Relaxed structures from a DFT study of interstitial Si in BeO (P63mc)

They can include metastable forms and reference structures, such as a clean host or a free molecule. Learned potentials proposed many of the starting structures, and made any amorphous part.

A periodic cell (Be52O52Si, charge +4), relaxed in r2SCAN with forces of up to 0.21 eV/Å left:
105
Lattice="6.7271 6.991 0 -2.6908 9.3213 0 4.0363 2.3303 8.741" pbc="T T T"
Be 5.412 6.168 0.005
Be -1.303 8.491 0.011
Be 1.382 8.51 0.015
Be 4.063 8.512 0.002
Be 0.043 10.831 0.006
Be 2.7 10.849 0.009
Be 1.391 13.181 0.006
O 1.442 3.889 1.646
O 2.782 6.216 1.641
O 5.359 10.883 1.65
O 4.025 13.209 1.647
O 0.042 6.102 1.736
O 5.416 6.184 1.671
O 6.763 8.423 1.666
O -1.296 8.49 1.677
O 1.38 8.499 1.672
O 4.079 8.528 1.669
O 0.027 10.841 1.67
O 2.713 10.849 1.666
O 1.38 13.178 1.669
Si 6.764 10.032 1.817
Be 1.516 5.518 2.07
Be 5.289 12.513 2.079
Be 2.84 3.026 2.226
Be 4.102 5.398 2.199
Be 5.331 7.668 2.232
Be 0.048 7.763 2.222
Be 2.728 7.761 2.202
Be -1.226 9.99 2.232
Be 3.953 10.031 2.228
Be 1.381 10.055 2.201
Be 2.707 12.399 2.199
Be 4.059 14.754 2.205
Be 6.766 11.808 3.366
O 6.769 10.225 3.612
O 1.349 5.404 3.845
O 1.378 10.074 3.849
O 4.039 10.059 3.849
O 5.455 12.396 3.841
O 2.764 3.068 3.851
O 4.064 5.408 3.865
O 2.721 7.734 3.855
O 5.413 7.743 3.856
O 0.037 7.782 3.867
O 8.101 7.753 3.85
O 2.744 12.403 3.853
O 4.073 14.736 3.859
Be 4.108 3.85 4.392
Be 2.773 6.228 4.4
Be 5.418 6.175 4.389
Be 6.759 8.37 4.426
Be 4.052 8.504 4.409
Be 1.398 8.555 4.406
Be 0.055 10.824 4.408
Be 2.688 10.854 4.405
Be 4.017 13.221 4.414
Be 5.406 15.524 4.41
Be 1.55 3.806 4.468
Be 5.232 10.818 4.481
Be 6.761 13.407 4.567
O 1.381 8.521 6.045
O 4.067 8.515 6.04
O 6.758 8.53 6.003
O 2.729 10.847 6.038
O 5.412 10.841 6.027
O 8.106 10.839 6.017
O 4.082 13.174 6.027
O 5.414 15.515 6.037
O 6.764 17.84 6.033
O 4.076 3.861 6.058
O 2.728 6.178 6.05
O 5.409 6.183 6.058
O 6.762 13.198 6.08
Be 4.075 5.402 6.408
Be 2.728 3.052 6.578
Be 8.121 7.74 6.573
Be 2.717 7.764 6.561
Be 5.41 7.756 6.556
Be 1.383 10.078 6.577
Be 4.05 10.059 6.593
Be 6.757 10.067 6.575
Be 2.746 12.383 6.568
Be 5.405 12.402 6.602
Be 8.097 12.393 6.582
Be 4.093 14.722 6.566
Be 6.761 14.773 6.614
O 6.774 5.398 8.212
O 2.72 7.746 8.225
O 5.43 7.748 8.218
O 8.109 7.737 8.212
O 4.075 10.046 8.238
O 6.767 10.077 8.205
O 9.445 10.06 8.214
O 2.737 12.381 8.216
O 5.41 12.389 8.226
O 8.097 12.395 8.21
O 6.759 14.734 8.232
O 8.107 17.069 8.222
O 4.071 5.397 8.514
Be 4.075 3.739 8.64
Be 5.505 6.22 8.622
Be 9.367 13.215 8.634
Be 4.075 8.51 8.699
Be 6.803 8.543 8.712
Be 8.073 15.538 8.722

A periodic cell (Be112O112Si, charge +4), relaxed in r2SCAN:
225
Lattice="-1.3454 11.6517 -4.3705 -9.4179 6.991 4.3705 9.4179 -2.3303 8.741" pbc="T T T"
O -2.691 10.886 -2.757
O -1.345 8.545 -2.721
O 0.004 10.873 -2.721
O -4.041 13.199 -2.734
Be -1.332 10.092 -2.176
Be -2.691 12.414 -2.173
O -2.692 12.429 -0.552
O -0.047 3.099 -0.543
O -1.345 5.491 -0.525
O -2.693 7.783 -0.536
O 0.006 7.783 -0.535
O -4.034 10.105 -0.545
O -1.349 10.105 -0.545
O 1.343 10.102 -0.539
O -5.383 12.428 -0.536
O -6.722 14.76 -0.54
Be -2.713 6.269 0.015
Be 0.023 6.269 0.014
Be -4.033 8.559 -0.003
Be -1.345 8.56 0.001
Be 1.346 8.557 -0.003
Be -5.37 10.877 -0.001
Be -2.69 10.874 0.001
Be -0.007 10.873 0.001
Be 2.659 10.883 -0.013
Be -6.722 13.215 -0.001
Be -4.038 13.193 0.001
Be -1.345 13.192 0.001
Be -8.065 15.526 0.001
Be -5.389 15.535 -0.003
Be -9.382 17.827 0.023
Be 0.214 1.501 0.101
Be -1.345 4.129 0.171
O 0.004 1.547 1.636
O -4.03 3.884 1.639
O 1.339 3.882 1.639
O -5.378 6.216 1.647
O 2.687 6.213 1.646
O -6.709 8.549 1.646
O -4.028 8.552 1.645
O -1.344 8.552 1.648
O 1.346 8.55 1.649
O -8.027 10.91 1.629
O -5.371 10.879 1.646
O -2.691 10.88 1.644
O -0.009 10.878 1.645
O 2.673 10.881 1.646
O -6.72 13.217 1.648
O -4.035 13.206 1.643
O -1.35 13.205 1.643
O -8.071 15.536 1.648
O -5.381 15.538 1.644
O -1.345 3.912 1.697
O -2.687 6.222 1.663
O -0.003 6.221 1.663
O 4.043 8.549 1.652
O -9.418 13.202 1.654
Be 1.377 0.755 2.215
Be -2.711 3.114 2.212
Be 0.019 3.113 2.212
Be 2.701 3.101 2.191
Be -4.037 5.45 2.189
Be 1.348 5.447 2.188
Be 4.022 5.417 2.182
Be -1.345 5.491 2.235
Be -5.346 7.771 2.181
Be -2.687 7.792 2.182
Be -0.004 7.789 2.183
Be 2.661 7.753 2.184
Be -6.681 10.106 2.18
Be -4.025 10.105 2.182
Be -1.352 10.105 2.182
Be 1.31 10.1 2.181
Be 3.906 10.057 2.209
Be -5.377 12.431 2.179
Be -2.692 12.424 2.18
Be -0.01 12.425 2.179
Be -8.049 12.474 2.182
Be -4.058 14.744 2.161
Be -9.412 14.772 2.187
Be -6.729 14.764 2.18
Be -8.067 17.082 2.186
O 1.345 0.776 3.834
O 4.03 0.778 3.829
O -2.693 3.102 3.83
O 0.001 3.101 3.83
O 2.687 3.107 3.831
O 5.377 3.116 3.828
O -6.721 5.429 3.83
O -4.036 5.438 3.832
O 1.345 5.435 3.832
O 4.033 5.436 3.831
O -8.023 7.748 3.833
O -5.367 7.769 3.831
O -2.69 7.775 3.835
O 0.001 7.774 3.836
O 2.684 7.761 3.831
O 5.375 7.766 3.838
O -6.736 10.099 3.831
O -4.038 10.102 3.833
O -1.351 10.1 3.834
O 1.331 10.101 3.832
O 3.986 10.08 3.833
O -8.077 12.433 3.837
O -5.386 12.428 3.832
O -2.692 12.43 3.836
O 0 12.427 3.832
O -6.725 14.764 3.835
O -4.044 14.751 3.822
O -1.345 5.445 3.889
Be 5.339 1.587 4.328
Be -1.345 3.844 4.338
Be -2.729 6.243 4.336
Be 0.038 6.241 4.336
Be -2.691 15.41 4.26
Be 2.681 1.558 4.369
Be 1.353 3.881 4.367
Be 4.027 3.887 4.365
Be -5.38 6.214 4.367
Be 2.692 6.208 4.366
Be 5.372 6.175 4.381
Be 6.728 8.376 4.409
Be 4.002 8.508 4.392
Be -6.663 8.551 4.384
Be -4.029 8.557 4.365
Be -1.346 8.557 4.36
Be 1.34 8.551 4.366
Be -7.987 10.934 4.401
Be -5.365 10.88 4.367
Be -2.691 10.873 4.365
Be -0.015 10.873 4.366
Be 2.626 10.883 4.385
Be -6.715 13.218 4.368
Be -4.043 13.176 4.361
Be -1.34 13.175 4.362
Be 1.328 13.209 4.368
Be -5.397 15.525 4.354
Be 5.169 10.821 4.471
O 6.657 -0.724 6.029
O 2.679 1.558 6.018
O 5.336 1.589 6
O -1.346 3.882 6.022
O 1.344 3.884 6.014
O 4.028 3.896 6.019
O 6.727 3.881 6.024
O -5.381 6.214 6.014
O -2.693 6.218 6.031
O 0.002 6.217 6.031
O 2.689 6.216 6.015
O 5.382 6.217 6.017
O -6.726 8.543 6.018
O -4.037 8.546 6.019
O -1.345 8.547 6.021
O 1.346 8.545 6.018
O 4.032 8.544 6.019
O -5.389 10.87 6.014
O -2.692 10.874 6.02
O -0.001 10.87 6.019
O 2.689 10.876 6.018
O -4.046 13.189 6.02
O -1.336 13.189 6.021
O 1.348 13.203 6.017
O -2.691 15.429 6.042
Be -1.346 5.438 6.127
Be 6.62 0.907 6.443
Be 0.02 3.091 6.531
Be 2.69 3.108 6.548
Be -4.059 5.425 6.531
Be 1.368 5.424 6.531
Be -5.378 7.765 6.548
Be -2.693 7.795 6.524
Be 0.001 7.794 6.524
Be 2.687 7.762 6.55
Be -4.038 10.105 6.544
Be -1.348 10.107 6.544
Be 3.991 0.784 6.55
Be 5.359 3.153 6.552
Be 8.073 3.168 6.56
Be 4.034 5.444 6.553
Be 6.726 5.45 6.559
Be 5.37 7.762 6.564
Be 1.338 10.101 6.55
Be 4.003 10.079 6.585
Be -2.691 12.41 6.556
Be 0.012 12.406 6.555
Be 2.682 12.424 6.563
Be -4.122 14.67 6.59
Be -1.26 14.67 6.591
Be 8.072 0.102 7.827
O 8.071 -1.433 7.978
O 4.043 0.78 8.203
O 6.773 0.769 8.199
O 0.007 3.099 8.193
O 2.692 3.109 8.205
O 5.386 3.112 8.207
O -4.045 5.435 8.194
O 1.355 5.434 8.194
O 4.041 5.442 8.202
O -2.695 7.778 8.202
O 0.005 7.777 8.202
O 2.697 7.768 8.2
O -1.345 10.092 8.213
O 1.35 10.106 8.199
O -2.689 12.427 8.208
O 0.004 12.422 8.206
O -1.338 14.756 8.21
O -1.345 5.427 8.637
Be -2.784 6.26 8.617
Be 0.094 6.259 8.618
Be 1.36 3.872 8.724
Be 4.028 3.901 8.739
Be 2.722 6.222 8.728
Be -1.345 8.561 8.685
Be 1.388 8.576 8.7
Be -2.696 10.875 8.735
Be 0.007 10.876 8.736
Be 5.298 1.612 8.771
Be -1.333 13.165 8.754
O 1.339 3.887 10.393
O 0.071 6.266 10.4
O -1.345 8.506 10.422
Si -1.345 5.4 10.482
Be 0.107 7.898 10.816
Be 2.719 3.089 10.926
Be 1.475 5.395 10.95

A periodic cell (Be52O52Si, charge +4), relaxed in r2SCAN with forces of up to 0.20 eV/Å left:
105
Lattice="6.7271 6.991 0 -2.6908 9.3213 0 4.0363 2.3303 8.741" pbc="T T T"
Be -0.004 1.56 0.021
Be 1.35 3.886 0.021
Be 0.024 6.204 0.046
Be 2.692 6.221 0.018
Be 5.355 6.236 0.04
Be -1.342 8.566 0.021
Be 1.375 8.556 0.025
Be 5.405 10.842 0.046
Be 0.002 10.9 0.004
Be 1.328 13.23 -0.001
Be 4.042 13.214 0.029
O 4.032 3.908 1.647
O -1.344 8.559 1.647
O -0.004 10.894 1.647
O 1.351 3.899 1.661
O 0.003 6.22 1.663
O 2.689 6.234 1.668
O 5.384 6.22 1.662
O 4.042 8.545 1.664
O 1.347 8.553 1.668
O 6.737 8.554 1.653
O 2.696 10.898 1.72
O 5.396 10.878 1.669
O 4.05 13.224 1.654
Be 1.305 10.102 2.041
Be 4.081 10.088 2.047
Be 2.691 12.509 2.045
Be 2.695 7.769 2.141
Be 2.685 3.132 2.173
Be 1.35 5.445 2.193
Be 4.032 5.463 2.184
Be -0.028 7.762 2.158
Be 5.416 7.761 2.158
Be -1.35 10.11 2.177
Be 6.754 10.101 2.188
Be 5.396 12.438 2.185
Be 4.042 14.784 2.185
O 2.703 3.124 3.846
O 4.03 5.47 3.849
O -0.034 7.762 3.826
O 5.418 7.76 3.826
O 8.077 7.78 3.839
O 1.338 10.111 3.818
O 4.052 10.102 3.823
O 6.742 10.104 3.847
O 2.696 12.509 3.821
O 4.044 14.777 3.845
O 1.349 5.457 3.853
O 2.69 7.822 3.886
O 5.382 12.433 3.852
Be 4.126 8.445 4.246
Be 1.256 8.455 4.241
Si 2.696 10.951 4.185
Be 1.349 3.906 4.376
Be 3.953 3.978 4.398
Be 2.683 6.2 4.383
Be 5.396 6.208 4.377
Be 6.741 8.554 4.375
Be -0.112 10.941 4.391
Be 5.504 10.926 4.395
Be 6.737 13.202 4.378
Be 4.133 13.296 4.401
Be 5.366 15.563 4.377
Be 2.69 9.194 5.707
O 2.693 10.755 5.881
O 4.054 3.873 6.023
O 2.695 6.167 6.041
O 5.382 6.219 6.029
O 1.377 8.57 6.031
O 4 8.564 6.032
O 6.707 8.55 6.028
O 9.378 8.57 6.02
O 5.427 10.897 6.027
O 8.083 10.878 6.03
O 4.045 13.206 6.027
O 6.738 13.221 6.037
O 5.393 15.548 6.031
Be 2.68 3.137 6.59
Be 4.058 5.426 6.585
Be 5.453 7.719 6.601
Be 8.027 7.775 6.58
Be 6.782 10.093 6.581
Be 8.058 12.397 6.58
Be 5.406 12.455 6.588
Be 2.703 12.614 6.635
Be 6.661 14.726 6.593
Be 4.047 14.787 6.577
Be 2.7 7.517 6.75
Be 1.1 10.13 6.697
Be 4.289 10.116 6.7
O 4.045 5.435 8.215
O 6.73 5.446 8.206
O 5.38 7.774 8.21
O 8.07 7.781 8.211
O 4.05 10.107 8.223
O 6.73 10.103 8.218
O 9.424 10.103 8.217
O 2.699 12.428 8.193
O 5.392 12.439 8.23
O 8.078 12.432 8.235
O 6.738 14.772 8.217
O 8.07 17.102 8.217
O 2.699 7.751 8.261
Be 8.079 10.866 8.739
Be 6.738 13.216 8.706

A periodic cell (Be112O112Si, charge +4), relaxed in r2SCAN with forces of up to 0.14 eV/Å left:
225
Lattice="-1.3454 11.6517 -4.3705 -9.4179 6.991 4.3705 9.4179 -2.3303 8.741" pbc="T T T"
O -1.345 8.547 -2.719
O -2.695 10.877 -2.72
O 0.005 10.875 -2.714
O -3.99 13.222 -2.73
Be -1.323 10.092 -2.185
Be -2.613 12.425 -2.168
O 0.002 3.107 -0.529
O -1.345 5.442 -0.532
O -2.692 7.776 -0.536
O -0.003 7.772 -0.531
O -4.042 10.101 -0.542
O -1.35 10.104 -0.54
O 1.347 10.1 -0.52
O -5.372 12.431 -0.528
O -2.691 12.431 -0.535
O -6.726 14.755 -0.548
Be 0.037 1.56 0.002
Be -1.308 3.908 0.004
Be -2.673 6.238 0.003
Be 0.005 6.214 -0.004
Be -4.032 8.536 0.019
Be 1.341 8.53 -0.036
Be -1.349 8.551 -0.007
Be -2.682 10.879 0.012
Be -0.017 10.888 -0.03
Be -6.725 13.219 0.029
Be -3.999 13.227 0.048
Be -8.088 15.549 0.027
Be -5.363 10.86 0.055
O 0.017 1.556 1.649
O -4.036 3.88 1.648
O -0.002 6.214 1.649
O 1.342 8.542 1.65
O 4.04 8.541 1.65
O -1.351 8.55 1.645
O -0.01 10.881 1.64
O -6.726 13.206 1.645
O -1.343 3.891 1.651
O 1.346 3.89 1.655
O -5.38 6.211 1.658
O -2.689 6.22 1.652
O 2.691 6.224 1.661
O -6.724 8.535 1.675
O -4.039 8.545 1.655
O -8.07 10.877 1.66
O -5.382 10.876 1.661
O -2.698 10.874 1.651
O 2.692 10.884 1.688
O -9.418 13.209 1.661
O -4.035 13.207 1.661
O -1.349 13.201 1.651
O -8.071 15.535 1.658
O -5.382 15.535 1.657
Be 1.301 10.088 2.007
Be 4.083 10.088 2.007
Be -0.036 7.749 2.141
Be 2.691 7.757 2.116
Be 1.363 0.781 2.181
Be -2.655 3.144 2.214
Be 0.013 3.113 2.188
Be 2.691 3.111 2.179
Be -1.343 5.443 2.186
Be 1.342 5.433 2.178
Be 4.04 5.432 2.177
Be -4.021 5.486 2.203
Be -5.376 7.773 2.208
Be -2.697 7.775 2.188
Be -6.726 10.095 2.211
Be -4.039 10.095 2.199
Be -1.369 10.096 2.169
Be -8.071 12.431 2.203
Be -5.381 12.429 2.203
Be -2.693 12.425 2.191
Be -0.016 12.44 2.161
Be -9.419 14.762 2.194
Be -6.726 14.758 2.189
Be -4.033 14.759 2.193
Be -8.07 17.091 2.18
O 1.344 0.781 3.833
O 4.038 0.78 3.848
O -2.691 3.106 3.84
O -0.002 3.109 3.836
O 2.69 3.116 3.836
O 5.384 3.112 3.833
O -6.721 5.434 3.839
O -4.037 5.433 3.838
O -1.35 5.433 3.837
O 1.345 5.448 3.841
O 4.037 5.447 3.842
O -8.065 7.763 3.844
O -5.379 7.762 3.846
O -2.698 7.767 3.839
O -0.032 7.753 3.817
O 5.416 7.753 3.818
O -6.728 10.097 3.845
O -4.043 10.095 3.84
O -1.353 10.097 3.833
O 1.34 10.098 3.806
O 4.044 10.098 3.806
O -8.071 12.431 3.842
O -5.383 12.43 3.842
O -2.69 12.427 3.839
O 0.003 12.433 3.839
O -6.726 14.759 3.839
O -4.031 14.759 3.84
O 2.692 7.806 3.868
Be 1.261 8.436 4.232
Be 4.123 8.435 4.233
Si 2.692 10.938 4.189
Be 4.038 -0.77 4.3
Be 2.677 1.569 4.338
Be 5.398 1.567 4.339
Be -5.375 15.52 4.334
Be 0.006 1.562 4.371
Be -4.017 3.897 4.397
Be -1.338 3.885 4.377
Be 1.341 3.875 4.363
Be 4.039 3.874 4.362
Be -8.064 6.217 4.38
Be -5.379 6.22 4.384
Be -2.693 6.215 4.375
Be -0.019 6.179 4.366
Be 2.691 6.157 4.371
Be 5.401 6.179 4.366
Be -6.72 8.546 4.378
Be -4.046 8.544 4.376
Be -1.385 8.541 4.365
Be 6.768 8.543 4.368
Be -8.064 10.877 4.376
Be -5.388 10.874 4.375
Be -2.726 10.878 4.368
Be -0.134 10.932 4.383
Be -6.726 13.197 4.365
Be -4.041 13.2 4.365
Be -1.38 13.227 4.372
Be 2.691 9.192 5.74
O 2.69 10.745 5.868
O 6.74 -0.77 6.01
O 2.684 1.559 6.009
O 5.395 1.559 6.009
O -1.346 3.882 6.023
O 1.339 3.872 6.02
O 4.043 3.869 6.023
O 6.731 3.885 6.021
O -5.38 6.213 6.034
O -2.69 6.213 6.025
O 0.004 6.213 6.02
O 2.692 6.154 6.029
O 5.379 6.211 6.021
O -6.72 8.545 6.028
O -4.035 8.546 6.027
O -1.338 8.545 6.019
O 1.376 8.56 6.022
O 4.006 8.559 6.022
O -5.385 10.88 6.025
O -2.704 10.876 6.018
O -0.046 10.892 6.012
O -4.034 13.205 6.019
O -1.347 13.213 6.021
O 1.347 13.201 6.018
O -2.684 15.541 6.017
Be 4.039 0.841 6.382
Be 6.746 0.788 6.534
Be 2.685 3.116 6.545
Be 5.397 3.117 6.545
Be -4.035 5.438 6.55
Be -5.381 7.773 6.547
Be -4.001 14.74 6.511
Be -0.009 3.099 6.553
Be 8.076 3.109 6.563
Be -1.359 5.421 6.555
Be 1.315 5.385 6.569
Be 4.067 5.385 6.571
Be 6.747 5.426 6.56
Be -0.095 7.702 6.591
Be 5.482 7.7 6.593
Be -2.71 7.762 6.552
Be -4.052 10.101 6.551
Be -1.42 10.091 6.571
Be -2.697 12.428 6.555
Be -0.033 12.466 6.585
Be 2.692 12.654 6.644
Be -1.342 14.767 6.559
Be 1.073 10.109 6.699
Be 4.313 10.107 6.7
Be 2.695 7.488 6.751
O 8.084 -1.555 8.204
O 4.038 0.835 8.182
O 6.728 0.78 8.21
O 0.001 3.109 8.206
O 2.686 3.119 8.208
O 5.389 3.119 8.207
O -4.034 5.439 8.221
O -1.337 5.441 8.202
O 1.346 5.438 8.212
O 4.036 5.433 8.214
O -2.682 7.773 8.2
O 0.008 7.772 8.199
O -1.343 10.099 8.206
O 1.338 10.101 8.213
O -2.685 12.425 8.207
O 0.003 12.428 8.211
O -1.336 14.76 8.209
O 2.693 7.744 8.256
Be -1.342 3.888 8.733
Be 1.328 3.896 8.748
Be -2.67 6.224 8.711
Be -2.694 10.876 8.743
Be -1.348 13.211 8.748
Be 6.864 -0.721 8.754
Be 2.594 1.645 8.766
Be 5.484 1.646 8.766
Be 4.041 3.892 8.755
Be 0.001 6.207 8.755
Be 2.692 6.163 8.809
Be 1.33 8.53 8.794
Be -1.349 8.55 8.751
Be -0.034 10.897 8.789
O 1.347 3.886 10.395
O 0.006 6.217 10.395
O -1.34 8.546 10.393
Be 2.681 3.155 10.947
Be -1.322 5.437 10.912
Be 1.346 5.441 10.945
Be 0.005 7.769 10.938

A periodic cell (Be52O52Si, charge +4), relaxed in r2SCAN with forces of up to 0.10 eV/Å left:
105
Lattice="6.7271 6.991 0 -2.6908 9.3213 0 4.0363 2.3303 8.741" pbc="T T T"
Be 5.369 6.186 0.029
Be -0.043 6.257 0.024
Be 2.706 6.251 0.026
Be 1.335 8.528 0.021
Be 4.024 8.545 0.018
Be 2.686 10.866 0.023
Be 4.026 13.191 0.034
Be -1.367 8.494 0.087
Be 5.327 10.882 0.069
Be 1.379 13.195 0.08
Si 1.335 2.157 0.751
O 1.334 3.735 1.575
O 4.036 3.87 1.734
O -0.005 6.198 1.673
O 2.68 6.203 1.673
O 5.38 6.217 1.678
O -1.362 8.518 1.724
O 1.323 8.546 1.662
O 4.045 8.539 1.658
O 2.653 10.873 1.687
O 5.365 10.87 1.694
O 4.015 13.186 1.713
O 6.822 8.58 1.764
O -0.124 10.909 1.776
Be 4.033 5.463 2.215
Be 1.34 5.554 2.233
Be 0.002 7.753 2.229
Be 2.686 7.781 2.205
Be 5.348 7.752 2.196
Be 1.343 10.06 2.195
Be 4.005 10.077 2.206
Be 2.696 12.406 2.196
Be 5.374 12.43 2.218
Be 4.012 14.738 2.22
Be 6.595 10.134 2.344
Be 2.778 3.14 2.354
Be -1.367 9.933 2.428
O 1.343 5.421 3.83
O 5.384 7.773 3.845
O 1.31 10.083 3.837
O 4.019 10.083 3.841
O 2.678 3.115 3.92
O 4.027 5.445 3.881
O -0.008 7.753 3.87
O 2.677 7.765 3.851
O 6.708 10.102 3.892
O 5.377 12.42 3.877
O 4.029 14.75 3.892
O 8.058 7.727 3.957
O 2.676 12.437 4.053
Be 4.097 13.229 4.304
Be 1.301 3.9 4.415
Be 3.965 3.938 4.361
Be 2.67 6.237 4.381
Be 5.378 6.242 4.357
Be 1.331 8.523 4.403
Be 4.02 8.533 4.384
Be 6.709 8.537 4.434
Be 2.666 10.749 4.358
Be -0.009 10.833 4.429
Be 5.344 10.855 4.405
Be 6.74 13.204 4.385
Be 5.395 15.498 4.444
Be 2.683 12.366 5.87
O 2.695 6.213 6.049
O 5.375 6.243 6.042
O 4.014 8.549 6.036
O 9.394 8.498 6.048
O 2.663 10.832 6.018
O 5.361 10.841 6.029
O 8.027 10.88 6.034
O 6.763 13.197 6.024
O 1.33 8.533 6.059
O 6.724 8.54 6.06
O 5.365 15.5 6.087
O 4.014 3.882 6.158
O 4.038 13.19 6.167
Be 4.036 5.529 6.455
Be 5.361 7.843 6.538
Be 9.225 9.987 6.511
Be 5.549 12.326 6.501
Be 4.012 14.828 6.465
Be 8.049 7.734 6.603
Be 2.674 7.78 6.584
Be 1.327 10.067 6.6
Be 4.01 10.087 6.583
Be 6.698 10.079 6.591
Be 8.088 12.428 6.59
Be 6.737 14.742 6.598
Be 3.948 3.762 7.818
Be 4.101 13.072 7.821
O 9.362 10.047 8.146
O 5.425 12.389 8.148
O 2.692 7.746 8.248
O 5.363 7.86 8.196
O 3.997 10.129 8.235
O 6.721 10.102 8.232
O 8.09 12.424 8.237
O 4.125 5.361 8.286
O 6.616 5.354 8.295
O 8.044 7.721 8.258
O 6.704 14.744 8.255
O 8.069 17.089 8.252
O 2.677 12.51 8.373
Be 5.368 6.436 8.606
